Crystal record: LuPdSn2 (P4/nmm)

LuPdSn2 was modelled from GdPdSb2 (P4/nmm) by replacing Sb by Sn, then replacing Gd by Lu.

Method
PBEsol: plane-wave DFT (VASP), gave the structure
PET-OMat-S: machine-learned potential, relaxed for itself
r2SCAN: meta-GGA DFT (VASP), relaxed for itself

Computing times, on virtual CPUs of a shared AMD EPYC server
Method | k-points | One run
PBEsol (VASP) | 8×8×4 | 60 s on 6 CPUs
r2SCAN (VASP) | 8×8×4 | 57 s on 16 CPUs
PET-OMat-S | n/a | under 1 s on 1 CPU
One run is the wall time to compute the 8-atom cell from scratch, at fixed geometry with those k-points, plus any analysis of its bands, orbitals and charges, which differs between methods.

The density of states is a broadened average over interpolated bands, and can be 20% or more from the value at the Fermi level itself.

Properties
Property | PBEsol | PET-OMat-S | r2SCAN
Formation energy (eV/atom) | −0.683 | −0.641 | −0.636
Volume per atom (Å³) | 21.51 | 22.57 | 22.18
Bulk modulus (GPa) | n/a | 67 | n/a
Density of states at E_F (states/eV per atom) | 0.51 | n/a | 0.48
Highest phonon at Γ (cm⁻¹) | n/a | 159 | 171

It has no band gap in PBEsol, and the states at the Fermi level are mainly Sn p, Pd d and Lu d. OFR2 in the program VASP has no result, as it failed a test of convergence.

Stability
At 0 K, r2SCAN finds no imaginary vibration at the zone centre.

Structure
The crystal is tetragonal, P4/nmm (No. 129, origin choice 1), with a = 4.361 Å, c = 9.047 Å. Its sites are Pd 2a (0, 0, 0); Sn 2b (0, 0, 1/2), 2c (0, 1/2, 0.183); Lu 2c (1/2, 0, 0.230).